Relaxed structures: Ag

Films of Ag with (001) faces were cut to different thicknesses. Each has the bulk's composition, and bare surfaces. The in-plane lattice was held at the bulk's, and all atoms relaxed.

The (001) surface of Ag (Fm-3m), 4.0 Å film, relaxed in LDA (our DFT code):
2
Lattice="2.8292 0 0 0 2.8292 0 0 0 15.0014" pbc="T T F"
Ag 1.415 1.415 6.541
Ag 0 0 8.46

The (001) surface of Ag (Fm-3m), 4.0 Å film, relaxed in PBE (SIESTA):
2
Lattice="2.9398 0 0 0 2.9398 0 0 0 15.0014" pbc="T T F"
Ag 1.47 1.47 6.495
Ag 0 0 8.506

The (001) surface of Ag (Fm-3m), 8.0 Å film, relaxed in LDA (our DFT code):
4
Lattice="2.8292 0 0 0 2.8292 0 0 0 19.0043" pbc="T T F"
Ag 1.415 1.415 6.539
Ag 0 0 8.498
Ag 1.415 1.415 10.507
Ag 0 0 12.465

The (001) surface of Ag (Fm-3m), 8.0 Å film, relaxed in PBE (SIESTA):
4
Lattice="2.9398 0 0 0 2.9398 0 0 0 19.0043" pbc="T T F"
Ag 1.47 1.47 6.417
Ag 0 0 8.463
Ag 1.47 1.47 10.541
Ag 0 0 12.587

The (001) surface of Ag (Fm-3m), 12.0 Å film, relaxed in LDA (our DFT code):
6
Lattice="2.8292 0 0 0 2.8292 0 0 0 23.0072" pbc="T T F"
Ag 1.415 1.415 6.528
Ag 0 0 8.489
Ag 1.415 1.415 10.498
Ag 0 0 12.509
Ag 1.415 1.415 14.519
Ag 0 0 16.479

The (001) surface of Ag (Fm-3m), 12.0 Å film, relaxed in PBE (SIESTA):
6
Lattice="2.9398 0 0 0 2.9398 0 0 0 23.0072" pbc="T T F"
Ag 1.47 1.47 6.324
Ag 0 0 8.369
Ag 1.47 1.47 10.458
Ag 0 0 12.549
Ag 1.47 1.47 14.638
Ag 0 0 16.683

The (001) surface of Ag (Fm-3m), 16.0 Å film, relaxed in LDA (our DFT code):
8
Lattice="2.8292 0 0 0 2.8292 0 0 0 27.01" pbc="T T F"
Ag 1.415 1.415 6.543
Ag 0 0 8.5
Ag 1.415 1.415 10.502
Ag 0 0 12.506
Ag 1.415 1.415 14.504
Ag 0 0 16.508
Ag 1.415 1.415 18.51
Ag 0 0 20.467

The (001) surface of Ag (Fm-3m), 16.0 Å film, relaxed in PBE (SIESTA):
8
Lattice="2.9398 0 0 0 2.9398 0 0 0 27.01" pbc="T T F"
Ag 1.47 1.47 6.261
Ag 0 0 8.302
Ag 1.47 1.47 10.383
Ag 0 0 12.466
Ag 1.47 1.47 14.544
Ag 0 0 16.627
Ag 1.47 1.47 18.708
Ag 0 0 20.749
